Crystal record: In3Ga2Al3P8 (Pm)

The starting structure is that of AlP (F-43m), with 3/8 of the Al replaced by In and 1/4 of the Al replaced by Ga in one ordered arrangement.

The geometry is from HSE06 (our DFT code, 420 eV cutoff) under symmetry constraints. Values from the machine-learned potential PET-OMat-S+D3(BJ) and PBEsol (our DFT code) follow a separate relaxation.

Computing times, on virtual CPUs of a shared AMD EPYC server
Method | k-points | One run
HSE06 (our DFT code) | 4×6×2 | 2.3 min on 2 CPUs
HSE06 (VASP) | 2×3×1 | not given
PBEsol (our DFT code) | 4×6×2 | 53 s on 1 CPU
r2SCAN (our DFT code) | 4×6×2 | 86 s on 1 CPU
LAK (VASP) | 4×6×2 | not given
TASK (VASP) | 4×6×2 | not given
DD-r2SCANH (VASP) | 2×4×1 | not given
PET-OMat-S+D3(BJ) | n/a | under 1 s on 1 CPU
One run is the wall time to compute the 16-atom cell from scratch, at fixed geometry with those k-points, plus any analysis of its bands, orbitals and charges, which differs between methods. One run of DD-r2SCANH (VASP) leaves out the run for its permittivity. Semilocal runs correct the energies, forces and stresses of HSE06 (VASP) for a coarse k-mesh, and a single run's time leaves them out.

The formation energy's elemental references include orthorhombic P. The hardness isn't simulated, but is estimated as 0.151 times the shear modulus, by Teter's empirical rule. In tests on known covalent crystals, that was typically within 20% of the measured hardness, and at times 50% off. It leaves out the hardening of real samples by alloying, dopants and other defects.

The crystal is monoclinic (Pm). Its primitive cell in POSCAR format:
In3Ga2Al3P8
1.0
6.8904 0 -0.0001
0 3.9811 0
-2.297 0 13.0322
Al P Ga In
3 8 2 3
Direct
0.0025 0 0.0073
0.997 0.5 0.4918
0.7507 0 0.2478
0.8186 0.5 0.9515
0.315 0 0.9494
0.5629 0 0.6865
0.0583 0.5 0.6743
0.2941 0.5 0.4266
0.825 0 0.4299
0.0617 0 0.1881
0.5635 0.5 0.191
0.502 0.5 0.0077
0.2458 0.5 0.2457
0.7565 0.5 0.7562
0.2475 0 0.7531
0.4988 0 0.4934

Property | Method and value
Formation energy (eV/atom) | HSE06 gives −0.502, PET-OMat-S+D3(BJ) gives −0.364, PBEsol gives −0.371
Bulk modulus (GPa) | PET-OMat-S+D3(BJ) gives 77, PBEsol gives 78
Vickers hardness estimate (GPa) | PET-OMat-S+D3(BJ) gives 6.0, PBEsol gives 6.1
Shear modulus (GPa) | PET-OMat-S+D3(BJ) gives 40, PBEsol gives 41

At 0 K, PBEsol finds no imaginary vibration at the zone centre.